MgLa2YN (P4/mmm)

This crystal was derived from MgLa2InN (P4/mmm) by replacing In by Y.

How was it computed?
PBEsol: plane-wave DFT (our DFT code), gave the structure
HSE06: hybrid DFT (our DFT code), relaxed for itself
SevenNet-l3i5: machine-learned potential, relaxed for itself

Computing times, on virtual CPUs of a shared AMD EPYC server
Method | k-points | One run
PBEsol (our DFT code) | 8×8×9 | 24 s on 1 CPU
r2SCAN-L (VASP) | 8×8×9 | not given
r2SCAN (VASP) | 8×8×9 | not given
HSE06 (our DFT code) | 7×7×7 | 38 s on 4 CPUs
SevenNet-l3i5 | n/a | under 1 s on 1 CPU
One run is the wall time to compute the 5-atom cell from scratch, at fixed geometry with those k-points, plus any analysis of its bands, orbitals and charges, which differs between methods.

A machine-learned potential finds that this structure, once disturbed, distorts and gains at least 131 meV per atom. HSE06 tends to make a metal's bands too wide and its moments too large, so a GGA is often nearer to measurement. The density of states is a broadened average over interpolated bands, and can be 20% or more from the value at the Fermi level itself.

Where are the atoms?
data_MgLa2YN
_symmetry_space_group_name_H-M 'P4/mmm'
_symmetry_Int_Tables_number 123
_cell_length_a 5.154
_cell_length_b 5.154
_cell_length_c 4.54
_cell_angle_alpha 90
_cell_angle_beta 90
_cell_angle_gamma 90
loop_
_atom_site_label
_atom_site_fract_x
_atom_site_fract_y
_atom_site_fract_z
N1 0 0 0.5
Mg1 0 0 0
Y1 0.5 0.5 0
La1 0 0.5 0.5

What does the calculation predict?
Formation energy (eV/atom): PBEsol gives −0.324, HSE06 gives −0.244, SevenNet-l3i5 gives −0.336
Volume per atom (Å³): PBEsol gives 24.12, HSE06 gives 25.66, SevenNet-l3i5 gives 25.71
Bulk modulus (GPa): PBEsol gives 53, HSE06 gives 47, SevenNet-l3i5 gives 51
Density of states at E_F (states/eV per atom): PBEsol gives 1.14, HSE06 gives 0.93
Shear modulus (GPa): PBEsol gives 30, HSE06 gives 27, SevenNet-l3i5 gives 19
Debye temperature from elasticity (K): PBEsol gives 264, HSE06 gives 254, SevenNet-l3i5 gives 217

It has no band gap in PBEsol, and the states at the Fermi level are mainly La d and Y d. It has none in HSE06 either.

What is known of its stability?
At 0 K, PBEsol finds no imaginary vibration at the zone centre, though HSE06 finds it unstable, with imaginary vibration at the zone centre (down to 92i cm⁻¹).